Ta2CrAlN2 (P4mm)

Ta2CrAlN2 was built from Nb2CrAlN2 (P4mm; itself made from NbCrN by substitution) by replacing Nb by Ta.

How was it computed?
VASP relaxed the cell in PBEsol, with PBE PAW potentials (N, Al, Cr_pv, Ta_pv), a 520 eV cutoff, Gaussian smearing of 0.1 eV. That geometry also served for TPSS (VASP). A copy was also relaxed with the machine-learned potential PET-OMat-S.

Computing times, on virtual CPUs of a shared server
Method | k-points | One run
PBEsol (VASP) | 13×13×6 | 3 min on 2 CPUs
TPSS (VASP) | 13×13×6 | 20 min on 4 CPUs
PET-OMat-S | n/a | under 1 s on 1 CPU
One run is the wall time to compute the 6-atom cell from scratch, at fixed geometry with those k-points, plus any analysis of its bands, orbitals and charges, which differs between methods.

The density of states is a broadened average over interpolated bands, and can be 20% or more from the value at the Fermi level itself. Bulk Ta2CrAlN2 was computed with parallel spins. At its relaxed geometry under PBEsol, the lower of two antiparallel starts ends within 15 meV per magnetic atom, so the true order is left open.

Where are the atoms?
{"space_group": "P4mm (No. 99)", "abc_angstrom": [3.075, 3.075, 7.193], "angles": [90, 90, 90], "sites": [["N", "1a", 0, 0, 0.1405], ["N", "1b", 0.5, 0.5, 0.8624], ["Al", "1b", 0.5, 0.5, 0.5736], ["Cr", "1a", 0, 0, 0.4119], ["Ta", "1b", 0.5, 0.5, 0.1716], ["Ta", "1a", 0, 0, 0.8399]]}

What does the calculation predict?
Property | PBEsol | PET-OMat-S | TPSS
Formation energy (eV/atom) | −0.768 | −0.698 | n/a
Spin moment per atom (μB) | 0.15 | n/a | 0.18
Volume per atom (Å³) | 11.34 | 11.64 | n/a
Bulk modulus (GPa) | n/a | 239 | n/a
Density of states at E_F (states/eV per atom) | 0.61 | n/a | 0.53

It has no band gap in PBEsol, and the states at the Fermi level are mainly Cr d and Ta d.

What is known of its stability?
At 0 K, PET-OMat-S finds no imaginary vibration in a supercell of 24 atoms.